TaW3S8 (Cm)

The starting structure is that of WS2 (R3m), with 1/4 of the W replaced by Ta in one ordered arrangement.

PBE+D3(BJ): plane-wave DFT (GPAW), gave the structure
r2SCAN+rVV10: meta-GGA DFT (VASP), relaxed for itself

Computing times, on virtual CPUs of a shared server
Method | k-points | One run
PBE+D3(BJ) (GPAW) | 10×10×3 | 5.2 min on 8 CPUs
r2SCAN+rVV10 (VASP) | 10×10×3 | not given
One run is the wall time to compute the 12-atom cell from scratch, at fixed geometry with those k-points, plus any analysis of its bands, orbitals and charges, which differs between methods.

The density of states is a broadened average over interpolated bands, and can be 20% or more from the value at the Fermi level itself. The orbitals' densities at the program's own Fermi level add up to more than the PBE+D3(BJ) density of states. Two such values in three are over 10% too low, and some by half. The formation energy's elemental references include the S8 molecule.

Monoclinic, Cm (No. 8), with a = 12.004 Å, b = 3.199 Å, c = 11.094 Å, β = 98.9°
S 2a (0.1323, 0, 0.8565), 2a (0.8693, 0, 0.8128), 2a (0.6340, 0, 0.6102), 2a (0.3677, 0, 0.5655), 2a (0.1323, 0, 0.3521), 2a (0.8704, 0, 0.3079), 2a (0.6325, 0, 0.1031), 2a (0.3700, 0, 0.0596)
Ta 2a (0.0007, 0, 0.5024)
W 2a (0.5006, 0, 0.7529), 2a (0.5013, 0, 0.2466), 2a (0.0010, 0, 0.9992)

Formation energy (eV/atom): PBE+D3(BJ) gives −1.018, r2SCAN+rVV10 gives −1.039
Volume per atom (Å³): PBE+D3(BJ) gives 17.54, r2SCAN+rVV10 gives 18.28
Density of states within 0.4 eV of E_F (states/eV per atom): PBE+D3(BJ) gives 0.23, r2SCAN+rVV10 gives 0.21

It has no band gap in PBE+D3(BJ), and the states at the Fermi level are mainly W d, Ta d and S p.